Relaxed structures: Cu6SeS5

Hydrostatic pressure was applied to Cu6SeS5. The atoms and the lattice relaxed at each pressure.

Cu6SeS5 (P3m1), at 1.5 GPa, relaxed in PBE (VASP):
{"group": "P3m1", "cell": {"a": 3.811, "c": 16.606}, "sites": [["Cu", "1b", "1/3", "2/3", 0.1064], ["Cu", "1b", "1/3", "2/3", 0.389], ["Cu", "1b", "1/3", "2/3", 0.7411], ["Cu", "1c", "2/3", "1/3", 0.2455], ["Cu", "1c", "2/3", "1/3", 0.619], ["Cu", "1c", "2/3", "1/3", 0.8983], ["S", "1a", 0, 0, 0.0644], ["S", "1a", 0, 0, 0.4291], ["S", "1a", 0, 0, 0.9375], ["S", "1b", "1/3", "2/3", 0.2473], ["S", "1c", "2/3", "1/3", 0.7573], ["Se", "1a", 0, 0, 0.5653]]}

Cu6SeS5 (P3m1), at 3 GPa, relaxed in PBE (VASP):
{"group": "P3m1", "cell": {"a": 3.789, "c": 16.5}, "sites": [["Cu", "1b", "1/3", "2/3", 0.1069], ["Cu", "1b", "1/3", "2/3", 0.3895], ["Cu", "1b", "1/3", "2/3", 0.7389], ["Cu", "1c", "2/3", "1/3", 0.2427], ["Cu", "1c", "2/3", "1/3", 0.6198], ["Cu", "1c", "2/3", "1/3", 0.8989], ["S", "1a", 0, 0, 0.0649], ["S", "1a", 0, 0, 0.429], ["S", "1a", 0, 0, 0.9376], ["S", "1b", "1/3", "2/3", 0.248], ["S", "1c", "2/3", "1/3", 0.7582], ["Se", "1a", 0, 0, 0.5656]]}

Cu6SeS5 (P3m1), at 4.5 GPa, relaxed in PBE (VASP):
{"group": "P3m1", "cell": {"a": 3.767, "c": 16.411}, "sites": [["Cu", "1b", "1/3", "2/3", 0.1082], ["Cu", "1b", "1/3", "2/3", 0.3904], ["Cu", "1b", "1/3", "2/3", 0.7377], ["Cu", "1c", "2/3", "1/3", 0.2364], ["Cu", "1c", "2/3", "1/3", 0.6206], ["Cu", "1c", "2/3", "1/3", 0.8995], ["S", "1a", 0, 0, 0.0655], ["S", "1a", 0, 0, 0.4292], ["S", "1a", 0, 0, 0.9378], ["S", "1b", "1/3", "2/3", 0.2496], ["S", "1c", "2/3", "1/3", 0.7592], ["Se", "1a", 0, 0, 0.566]]}
